Computed properties of Sr2YLuAg2Se6 (Cm)

This crystal was derived from SrYAgSe3 (C2/m) by replacing 50% of the Y by Lu in an ordered pattern.

Method
We optimised the atoms and lattice with plane-wave r2SCAN in our DFT code, keeping the symmetry. We then ran the hybrid HSE06 (our DFT code) on the result. For comparison we relaxed it with PBEsol (our DFT code).

Computing times, on virtual CPUs of a shared Intel Xeon server
Method | k-points | One run
r2SCAN (our DFT code) | 6×3×6 | 4.4 min on 2 CPUs
PBEsol (our DFT code) | 6×3×6 | 5 min on 2 CPUs
r2SCAN+SOC (our DFT code) | 6×3×6 | 8.5 min on 6 CPUs
HSE06 (our DFT code) | 4×2×4 | 4.9 min on 2 CPUs
DSH (our DFT code) | 4×2×4 | 5.6 min on 2 CPUs
One run is the wall time to compute the 12-atom cell from scratch, at fixed geometry with those k-points, plus any analysis of its bands, orbitals and charges, which differs between methods. One run of DSH (our DFT code) leaves out the run for its permittivity.

Properties
Property | r2SCAN | HSE06 | PBEsol
Band gap (eV) | 1.10 | 1.58 | 0.61
Formation energy (eV/atom) | −1.729 | n/a | −1.490
Volume per atom (Å³) | 25.90 | n/a | 24.85
Bulk modulus (GPa) | n/a | n/a | 56
Harmonic-mean electron mass (m_e) | 0.412 | n/a | 0.372
Harmonic-mean hole mass (m_e) | 0.40 | n/a | 0.29

In r2SCAN the gap is indirect; the valence edge is mainly Se p and Ag d; the conduction edge is mainly Y d and Sr d. The hybrid DSH in our DFT code disagrees on the band gap, giving 1.99 eV. mBEEF in the program VASP has no result, as its relaxation didn't settle in 14 steps.

Stability
At 0 K, r2SCAN finds a vibration that is very soft or unstable.

Structure
The crystal is monoclinic (Cm). Its primitive cell in extended XYZ format, in Å:
12
Lattice="0 4.1052 0 -1.9571 0 8.4111 9.0054 -2.0526 -0.0169" pbc="T T T"
Se 7.047 2.053 8.391
Se 7.979 0 4.197
Se 2.412 0 3.014
Se 4.665 2.053 5.334
Se 1.677 0 6.922
Se 5.382 2.053 1.523
Sr 4.809 0 7.799
Sr 2.244 2.053 0.59
Lu 5.206 0 3.464
Y 1.807 2.053 4.92
Ag -0.896 0 5.99
Ag 7.985 2.053 2.409